Relaxed structures: InGa5P4As2

One point defect at a time was put into InGa5P4As2: Ga vacancy (site 2 of 3); P-on-Ga antisite (site 2 of 3); Ga interstitial. The perfect cell has 24 atoms. Its lattice was held, and the atoms relaxed.

A neutral Ga vacancy (site 2 of 3) in InGa5P4As2 (C222), 24-atom cell, relaxed in r2SCAN:
23
Lattice="5.597 0 5.6007 -5.597 0 5.6007 2.7985 -8.3877 0" pbc="T T T"
As 1.523 -4.325 1.492
In 0.07 -8.367 2.832
In 5.521 -8.32 2.766
Ga 0.07 -2.785 2.773
As 4.086 -4.312 4.123
As -1.386 -4.175 4.154
P 1.491 -6.875 4.298
P 1.332 -1.428 4.275
Ga 2.773 -8.362 5.606
Ga -2.775 -8.348 5.596
Ga -0.003 -5.592 5.598
Ga 5.6 -5.615 5.608
Ga -2.813 -2.807 5.622
Ga 2.817 -2.788 5.578
P -1.513 -6.844 6.906
P -1.37 -1.437 6.944
P 4.303 -1.447 6.916
P 4.152 -6.965 6.951
As 1.391 -4.171 7.032
Ga 2.8 -5.632 8.398
Ga -0.066 -2.786 8.428
P 1.448 -6.948 9.85
P 1.333 -1.457 9.868

A neutral Ga vacancy (site 2 of 3) in InGa5P4As2 (C222), 24-atom cell, relaxed in PBEsol:
23
Lattice="5.5839 0 5.5843 -5.5839 0 5.5843 2.792 -8.3722 0" pbc="T T T"
As 1.596 -4.377 1.552
In 5.489 -8.285 2.747
In 0.086 -8.357 2.833
Ga 0.091 -2.793 2.755
As 4.016 -4.355 4.052
As -1.375 -4.17 4.147
P 1.54 -6.809 4.232
P 1.33 -1.424 4.261
Ga 2.814 -2.793 5.546
Ga -2.766 -8.322 5.594
Ga 2.761 -8.328 5.573
Ga -0.009 -5.629 5.582
Ga 5.592 -5.57 5.595
Ga -2.814 -2.811 5.622
P 4.156 -6.95 6.931
P -1.574 -6.776 6.936
P 4.299 -1.46 6.892
P -1.374 -1.415 6.918
As 1.376 -4.165 7.007
Ga 2.793 -5.629 8.373
Ga -0.084 -2.773 8.408
P 1.437 -6.932 9.824
P 1.33 -1.453 9.85

A neutral Ga vacancy (site 2 of 3) in InGa5P4As2 (C222), 24-atom cell, relaxed in r2SCAN+D3(BJ):
23
Lattice="5.5707 0 5.5714 -5.5707 0 5.5714 2.7853 -8.3565 0" pbc="T T T"
As 1.544 -4.331 1.506
In 5.484 -8.28 2.747
In 0.078 -8.339 2.822
Ga 0.079 -2.783 2.757
As 4.047 -4.313 4.082
As -1.377 -4.161 4.133
P 1.507 -6.827 4.255
P 1.326 -1.423 4.254
Ga 2.802 -2.783 5.546
Ga -2.765 -8.314 5.572
Ga 2.76 -8.322 5.571
Ga -0.005 -5.585 5.568
Ga 5.576 -5.58 5.58
Ga -2.8 -2.801 5.597
P 4.139 -6.938 6.915
P -1.533 -6.796 6.887
P 4.287 -1.453 6.878
P -1.367 -1.423 6.904
As 1.38 -4.157 6.995
Ga 2.787 -5.613 8.354
Ga -0.073 -2.772 8.384
P 1.438 -6.921 9.799
P 1.326 -1.452 9.823

A neutral P-on-Ga antisite (site 2 of 3) in InGa5P4As2 (C222), 24-atom cell, relaxed in r2SCAN:
24
Lattice="5.597 0 5.6007 -5.597 0 5.6007 2.7985 -8.3877 0" pbc="T T T"
As 1.387 -4.223 1.407
In 0.015 -8.371 2.817
P 2.806 -5.669 2.816
Ga 0.006 -2.752 2.801
As -1.399 -4.192 4.161
As 4.216 -4.195 4.219
P 1.448 -6.924 4.316
P 1.336 -1.434 4.265
Ga 5.592 -5.654 5.602
Ga 0.003 -5.585 5.594
Ga -2.793 -2.788 5.592
Ga 2.794 -2.758 5.618
Ga -0.009 -0.01 5.61
P 4.127 -6.964 6.937
P -1.446 -6.92 6.874
P -1.352 -1.453 6.938
P 4.278 -1.423 6.935
As 1.398 -4.184 7.028
In -0.021 -8.367 8.381
Ga 2.795 -5.636 8.393
Ga -0.003 -2.755 8.402
P 1.462 -6.954 9.857
P 1.339 -1.446 9.871
Ga 2.805 -8.384 11.184

A neutral P-on-Ga antisite (site 2 of 3) in InGa5P4As2 (C222), 24-atom cell, relaxed in PBEsol:
24
Lattice="5.5839 0 5.5843 -5.5839 0 5.5843 2.792 -8.3722 0" pbc="T T T"
As 1.392 -4.245 1.408
In 0.012 -8.359 2.8
In 5.56 -8.348 2.778
P 2.791 -5.683 2.819
Ga 0.013 -2.753 2.79
As -1.401 -4.182 4.144
As 4.212 -4.203 4.193
P 1.336 -1.435 4.25
P 1.46 -6.894 4.275
Ga -2.793 -8.361 5.582
Ga 5.582 -5.661 5.582
Ga 0.002 -5.561 5.581
Ga -2.788 -2.787 5.583
Ga 2.793 -2.759 5.594
Ga -0.003 -0.01 5.583
P 4.115 -6.954 6.91
P -1.468 -6.878 6.892
P -1.355 -1.434 6.909
P 4.268 -1.429 6.915
As 1.397 -4.164 7.012
Ga 2.789 -5.631 8.364
Ga -0.004 -2.728 8.378
P 1.463 -6.946 9.825
P 1.338 -1.432 9.857

A neutral P-on-Ga antisite (site 2 of 3) in InGa5P4As2 (C222), 24-atom cell, relaxed in r2SCAN+D3(BJ):
24
Lattice="5.5707 0 5.5714 -5.5707 0 5.5714 2.7853 -8.3565 0" pbc="T T T"
As 1.381 -4.212 1.399
In 0.017 -8.339 2.802
P 2.792 -5.65 2.802
Ga 0.007 -2.742 2.785
As -1.393 -4.176 4.137
As 4.198 -4.183 4.196
P 1.33 -1.43 4.243
P 1.443 -6.895 4.294
Ga 0.003 -5.559 5.565
Ga 5.567 -5.637 5.573
Ga -2.78 -2.78 5.564
Ga 2.782 -2.749 5.587
Ga -0.009 -0.011 5.581
P -1.444 -6.887 6.841
P 4.107 -6.939 6.9
P -1.347 -1.448 6.901
P 4.259 -1.418 6.898
As 1.392 -4.166 6.993
In -0.023 -8.334 8.336
Ga 2.782 -5.617 8.348
Ga -0.003 -2.743 8.36
P 1.455 -6.928 9.804
P 1.334 -1.44 9.821
Ga 2.791 -8.351 11.126

A neutral Ga interstitial in InGa5P4As2 (C222), 24-atom cell, relaxed in r2SCAN:
25
Lattice="5.597 0 5.6007 -5.597 0 5.6007 2.7985 -8.3877 0" pbc="T T T"
Ga 0 0 0.05
As 1.399 -4.194 1.47
In 5.477 -8.385 2.802
Ga 2.798 -5.631 2.811
Ga 0.001 -2.757 2.811
In -2.678 -0.003 2.802
As -1.373 -4.212 4.174
As 4.172 -4.175 4.174
P 1.49 -6.924 4.284
P 1.309 -1.463 4.284
Ga 0.01 -5.62 5.593
Ga 5.598 -5.513 5.61
Ga -2.8 -2.875 5.61
Ga 2.789 -2.767 5.593
Ga 0 0 5.557
P -1.481 -6.911 6.917
P 4.188 -6.905 6.898
P -1.39 -1.483 6.898
P 4.28 -1.477 6.917
As 1.399 -4.194 6.995
Ga 2.806 -5.575 8.392
Ga -0.007 -2.813 8.392
Ga 0 0 8.393
P 1.412 -6.899 9.895
P 1.387 -1.489 9.895

A neutral Ga interstitial in InGa5P4As2 (C222), 24-atom cell, relaxed in PBEsol:
25
Lattice="5.5839 0 5.5843 -5.5839 0 5.5843 2.792 -8.3722 0" pbc="T T T"
Ga 0 0 0.045
As 1.396 -4.186 1.475
In 5.465 -8.371 2.792
Ga 2.793 -5.633 2.803
Ga -0.001 -2.739 2.803
In -2.673 -0.001 2.792
As -1.364 -4.205 4.159
As 4.156 -4.167 4.159
P 1.485 -6.914 4.274
P 1.307 -1.458 4.274
Ga 0 0 5.547
Ga 0.011 -5.613 5.578
Ga 5.585 -5.492 5.593
Ga -2.793 -2.881 5.593
Ga 2.781 -2.759 5.578
P -1.477 -6.901 6.894
P 4.182 -6.887 6.876
P -1.39 -1.485 6.876
P 4.269 -1.471 6.894
As 1.396 -4.186 6.972
Ga 2.797 -5.566 8.367
Ga -0.006 -2.807 8.367
Ga 0 0 8.369
P 1.403 -6.883 9.867
P 1.389 -1.489 9.867

A neutral Ga interstitial in InGa5P4As2 (C222), 24-atom cell, relaxed in r2SCAN+D3(BJ):
25
Lattice="5.5707 0 5.5714 -5.5707 0 5.5714 2.7853 -8.3565 0" pbc="T T T"
Ga 0 0 0.046
As 1.393 -4.178 1.464
In 5.452 -8.354 2.789
Ga 2.786 -5.612 2.796
Ga -0.001 -2.745 2.796
In -2.667 -0.003 2.789
As -1.365 -4.203 4.149
As 4.151 -4.154 4.149
P 1.485 -6.899 4.264
P 1.301 -1.458 4.264
Ga 0 0 5.533
Ga 0.011 -5.599 5.564
Ga 5.569 -5.484 5.579
Ga -2.784 -2.872 5.579
Ga 2.774 -2.757 5.564
P -1.473 -6.885 6.879
P 4.173 -6.877 6.856
P -1.388 -1.479 6.856
P 4.258 -1.471 6.879
As 1.393 -4.178 6.961
Ga 2.791 -5.563 8.347
Ga -0.006 -2.793 8.347
Ga 0 0 8.352
P 1.4 -6.869 9.849
P 1.385 -1.487 9.849
